Relaxed structures: GaAlBAs3

Films of GaAlBAs3 with (100) faces were cut to different thicknesses. Each has the bulk's composition, and bare surfaces. Indices refer to the conventional cell of the ordered crystal (Imm2). On the tetragonal axes of the simpler crystal in which Al and Ga aren't told apart, (100) is of the type {100}. The in-plane lattice was held at the bulk's, and all atoms relaxed.

GaAlBAs3 (Imm2), relaxed in r2SCAN+D3(BJ):
{"group": "Imm2", "cell": {"a": 3.75, "b": 3.767, "c": 16.449}, "sites": [["Al", "2a", 0, 0, 0.3395], ["As", "2b", 0, 0.5, 0.2496], ["As", "2b", 0, 0.5, 0.5691], ["As", "2b", 0, 0.5, 0.9317], ["B", "2a", 0, 0, 0.0006], ["Ga", "2a", 0, 0, 0.6595]]}

The (100) surface of GaAlBAs3 (Imm2), 3.8 Å film, relaxed in r2SCAN:
12
Lattice="16.5125 0 0 0 3.7841 0 0 0 14.8768" pbc="T T F"
As 12.399 0 4.943
Al 13.491 1.892 5.888
Ga 10.815 0 6.716
As 1.794 0 6.969
B 16.328 0 7.159
As 15.352 1.892 7.358
As 7.096 0 7.518
B 8.072 1.892 7.718
As 10.05 1.892 7.908
Ga 2.559 1.892 8.16
Al 5.235 0 8.989
As 4.142 1.892 9.934

The (100) surface of GaAlBAs3 (Imm2), 3.8 Å film, relaxed in PBEsol:
12
Lattice="16.4984 0 0 0 3.7709 0 0 0 14.8768" pbc="T T F"
As 12.379 0 5.047
Al 13.464 1.885 6.034
As 1.779 0 6.83
Ga 10.815 0 6.844
B 16.318 0 7.188
As 7.114 0 7.405
As 15.363 1.885 7.472
B 8.069 1.885 7.688
Ga 2.566 1.885 8.033
As 10.028 1.885 8.046
Al 5.215 0 8.842
As 4.13 1.885 9.83

The (100) surface of GaAlBAs3 (Imm2), 3.8 Å film, relaxed in r2SCAN+D3(BJ):
12
Lattice="16.4496 0 0 0 3.7668 0 0 0 14.8768" pbc="T T F"
As 12.345 0 4.961
Al 13.437 1.883 5.917
Ga 10.781 0 6.75
As 1.791 0 6.926
B 16.266 0 7.17
As 15.29 1.883 7.397
As 7.065 0 7.479
B 8.042 1.883 7.706
As 10.015 1.883 7.951
Ga 2.557 1.883 8.127
Al 5.213 0 8.96
As 4.121 1.883 9.916

The (100) surface of GaAlBAs3 (Imm2), 5.6 Å film, relaxed in r2SCAN:
18
Lattice="16.5125 0 0 0 3.7841 0 0 0 16.7535" pbc="T T F"
As 12.295 0 6.127
As 7.273 0 6.293
As 1.031 0 6.425
Al 13.604 1.892 6.752
Ga 2.435 1.892 6.857
B 8.12 1.892 6.98
B 0.153 0 8.377
Al 5.93 0 8.377
Ga 11.236 0 8.377
As 4.343 1.892 8.377
As 9.599 1.892 8.377
As 15.453 1.892 8.377
B 8.12 1.892 9.773
Ga 2.435 1.892 9.896
Al 13.604 1.892 10.002
As 1.031 0 10.329
As 7.273 0 10.461
As 12.295 0 10.627

The (100) surface of GaAlBAs3 (Imm2), 5.6 Å film, relaxed in PBEsol:
18
Lattice="16.4984 0 0 0 3.7709 0 0 0 16.7535" pbc="T T F"
As 12.267 0 6.095
As 7.303 0 6.283
As 0.974 0 6.419
Al 13.565 1.885 6.785
Ga 2.419 1.885 6.886
B 8.076 1.885 7.057
B 0.164 0 8.377
Al 6.027 0 8.377
Ga 11.315 0 8.377
As 4.332 1.885 8.377
As 9.608 1.885 8.377
As 15.456 1.885 8.377
B 8.076 1.885 9.697
Ga 2.419 1.885 9.868
Al 13.565 1.885 9.969
As 0.974 0 10.334
As 7.303 0 10.471
As 12.267 0 10.659

The (100) surface of GaAlBAs3 (Imm2), 5.6 Å film, relaxed in r2SCAN+D3(BJ):
18
Lattice="16.4496 0 0 0 3.7668 0 0 0 16.7535" pbc="T T F"
As 12.239 0 6.124
As 7.248 0 6.291
As 1.021 0 6.423
Al 13.552 1.883 6.75
Ga 2.428 1.883 6.856
B 8.093 1.883 6.979
B 0.15 0 8.377
Al 5.914 0 8.377
Ga 11.199 0 8.377
As 4.327 1.883 8.377
As 9.566 1.883 8.377
As 15.391 1.883 8.377
B 8.093 1.883 9.775
Ga 2.428 1.883 9.897
Al 13.552 1.883 10.004
As 1.021 0 10.331
As 7.248 0 10.463
As 12.239 0 10.63

The (100) surface of GaAlBAs3 (Imm2), 7.5 Å film, relaxed in r2SCAN:
24
Lattice="16.5125 0 0 0 3.7841 0 0 0 18.6303" pbc="T T F"
As 12.197 0 6.25
As 7.489 0 6.289
As 0.933 0 6.396
Ga 2.299 1.892 6.843
Al 13.471 1.892 6.924
B 8.248 1.892 7.073
Al 5.811 0 8.098
As 4.306 1.892 8.148
B 0.03 0 8.312
Ga 11.089 0 8.443
As 15.382 1.892 8.414
As 9.563 1.892 8.62
As 1.307 0 10.01
As 7.126 0 10.216
Ga 2.833 1.892 10.187
B 8.287 1.892 10.319
As 12.562 0 10.482
Al 14.067 1.892 10.532
B 16.505 0 11.558
Al 5.215 0 11.707
Ga 10.556 0 11.787
As 9.189 1.892 12.234
As 15.745 1.892 12.342
As 3.941 1.892 12.38

The (100) surface of GaAlBAs3 (Imm2), 7.5 Å film, relaxed in PBEsol:
24
Lattice="16.4984 0 0 0 3.7709 0 0 0 18.6303" pbc="T T F"
As 7.512 0 6.292
As 12.14 0 6.256
As 0.928 0 6.391
Ga 2.299 1.885 6.872
Al 13.419 1.885 6.971
B 8.245 1.885 7.093
Al 5.84 0 8.11
As 4.323 1.885 8.15
B 0.027 0 8.295
As 15.385 1.885 8.397
Ga 11.079 0 8.47
As 9.544 1.885 8.648
As 1.295 0 9.982
As 7.136 0 10.233
Ga 2.829 1.885 10.16
B 8.276 1.885 10.335
As 12.572 0 10.48
Al 14.09 1.885 10.521
B 16.494 0 11.537
Al 5.17 0 11.66
Ga 10.548 0 11.758
As 9.177 1.885 12.239
As 15.761 1.885 12.338
As 3.891 1.885 12.374

The (100) surface of GaAlBAs3 (Imm2), 7.5 Å film, relaxed in r2SCAN+D3(BJ):
24
Lattice="16.4496 0 0 0 3.7668 0 0 0 18.6303" pbc="T T F"
As 7.47 0 6.288
As 12.14 0 6.251
As 0.919 0 6.393
Ga 2.289 1.883 6.842
Al 13.416 1.883 6.927
B 8.225 1.883 7.076
Al 5.795 0 8.093
As 4.29 1.883 8.146
B 0.027 0 8.311
Ga 11.053 0 8.449
As 15.32 1.883 8.42
As 9.53 1.883 8.628
As 1.305 0 10.002
As 7.095 0 10.21
Ga 2.828 1.883 10.181
B 8.251 1.883 10.319
As 12.515 0 10.484
Al 14.02 1.883 10.538
B 0 0 11.555
Al 5.191 0 11.703
Ga 10.514 0 11.788
As 9.144 1.883 12.237
As 15.695 1.883 12.343
As 3.915 1.883 12.38

The (100) surface of GaAlBAs3 (Imm2), 9.4 Å film, relaxed in r2SCAN:
30
Lattice="16.5125 0 0 0 3.7841 0 0 0 20.5071" pbc="T T F"
As 12.273 0 6.116
As 7.291 0 6.276
As 0.989 0 6.521
Al 13.53 1.892 6.819
Ga 2.344 1.892 6.935
B 8.087 1.892 7.03
Al 5.793 0 8.239
Ga 11.018 0 8.239
As 4.293 1.892 8.298
B 0.062 0 8.433
As 15.42 1.892 8.356
As 9.519 1.892 8.475
As 1.195 0 10.254
As 7.203 0 10.254
As 12.401 0 10.254
Ga 2.76 1.892 10.254
B 8.371 1.892 10.254
Al 13.88 1.892 10.254
As 9.519 1.892 12.033
B 0.062 0 12.074
As 4.293 1.892 12.209
As 15.42 1.892 12.152
Al 5.793 0 12.268
Ga 11.018 0 12.268
B 8.087 1.892 13.477
Ga 2.344 1.892 13.572
Al 13.53 1.892 13.689
As 0.989 0 13.986
As 7.291 0 14.231
As 12.273 0 14.391

The (100) surface of GaAlBAs3 (Imm2), 9.4 Å film, relaxed in PBEsol:
30
Lattice="16.4984 0 0 0 3.7709 0 0 0 20.5071" pbc="T T F"
As 12.255 0 6.115
As 7.293 0 6.25
As 0.966 0 6.546
Al 13.505 1.885 6.876
Ga 2.336 1.885 6.98
B 8.055 1.885 7.029
Al 5.83 0 8.233
Ga 10.999 0 8.227
As 4.309 1.885 8.304
As 15.429 1.885 8.369
B 0.068 0 8.456
As 9.485 1.885 8.468
As 1.194 0 10.254
As 7.226 0 10.254
As 12.36 0 10.254
Ga 2.776 1.885 10.254
B 8.377 1.885 10.254
Al 13.862 1.885 10.254
As 9.485 1.885 12.039
B 0.068 0 12.051
As 15.429 1.885 12.138
As 4.309 1.885 12.203
Al 5.83 0 12.274
Ga 10.999 0 12.28
Ga 2.336 1.885 13.527
B 8.055 1.885 13.478
Al 13.505 1.885 13.631
As 0.966 0 13.961
As 7.293 0 14.257
As 12.255 0 14.392

The (100) surface of GaAlBAs3 (Imm2), 9.4 Å film, relaxed in r2SCAN+D3(BJ):
30
Lattice="16.4496 0 0 0 3.7668 0 0 0 20.5071" pbc="T T F"
As 12.22 0 6.119
As 7.264 0 6.279
As 0.979 0 6.522
Al 13.479 1.883 6.826
Ga 2.337 1.883 6.938
B 8.058 1.883 7.034
Al 5.774 0 8.243
Ga 10.978 0 8.242
As 4.277 1.883 8.305
B 0.062 0 8.438
As 15.361 1.883 8.362
As 9.483 1.883 8.48
As 1.192 0 10.254
As 7.176 0 10.254
As 12.352 0 10.254
Ga 2.752 1.883 10.254
B 8.34 1.883 10.254
Al 13.827 1.883 10.254
As 9.483 1.883 12.027
B 0.062 0 12.069
As 15.361 1.883 12.145
As 4.277 1.883 12.202
Al 5.774 0 12.264
Ga 10.978 0 12.265
B 8.058 1.883 13.473
Ga 2.337 1.883 13.569
Al 13.479 1.883 13.681
As 0.979 0 13.985
As 7.264 0 14.229
As 12.22 0 14.388
